Pb2Ag2SeTeF2 (P4mm)

This crystal was built from Sr2Ag2SeTeF2 (P4mm) by replacing Sr by Pb.

Structure relaxed by HSE06 in our DFT code. Also run on that structure: rSCAN (GPAW). Relaxed separately: r2SCAN (our DFT code) and the machine-learned potential PET-MAD-S 1.6.

Computing times, on virtual CPUs of a shared AMD EPYC server
Method | k-points | One run
HSE06 (our DFT code) | 6×6×3 | 96 s on 2 CPUs
r2SCAN (our DFT code) | 6×6×3 | 58 s on 1 CPU
rSCAN (GPAW) | 6×6×3 | not given
TASK (VASP) | 6×6×3 | not given
PBE0 (our DFT code) | 4×4×2 | 79 s on 1 CPU
PET-MAD-S 1.6 | n/a | under 1 s on 1 CPU
One run is the wall time to compute the 8-atom cell from scratch, at fixed geometry with those k-points, plus any analysis of its bands, orbitals and charges, which differs between methods. Semilocal runs correct the energies, forces and stresses of PBE0 (our DFT code) for a coarse k-mesh, and a single run's time leaves them out.

Spin-orbit coupling is left out of the properties listed below, though the crystal holds Pb and Te.

Property | Method and value
Band gap (eV) | HSE06 gives 1.69, r2SCAN gives 1.31, rSCAN gives 1.29
Formation energy (eV/atom) | HSE06 gives −1.070, r2SCAN gives −1.136, PET-MAD-S 1.6 gives −1.158
Volume per atom (Å³) | HSE06 gives 21.63, r2SCAN gives 21.47, PET-MAD-S 1.6 gives 21.56
Bulk modulus (GPa) | PET-MAD-S 1.6 gives 55
Harmonic-mean electron mass (m_e) | r2SCAN gives 0.573
Harmonic-mean hole mass (m_e) | r2SCAN gives 0.38

In HSE06 the gap is indirect. TASK in the program VASP disagrees on the harmonic-mean electron mass, giving 0.822 m_e. PBE0 typically makes a semiconductor's gap 0.5 eV too wide. The hybrid PBE0 in our DFT code disagrees on the band gap, giving 2.35 eV.

At 0 K, HSE06 finds a vibration that is very soft or unstable, though PBEsol in our DFT code finds no imaginary vibration at the zone centre.

The crystal is tetragonal (P4mm). Its primitive cell in extended XYZ format, in Å:
8
Lattice="4.2181 0 0 0 4.2181 0 0 0 9.7237" pbc="T T T"
F 2.109 0 4.652
F 0 2.109 4.652
Se 2.109 2.109 1.805
Pb 0 0 3.21
Pb 2.109 2.109 6.149
Ag 2.109 0 9.724
Ag 0 2.109 9.724
Te 0 0 7.714

Pb has 4 F at 2.56 to 2.59 Å.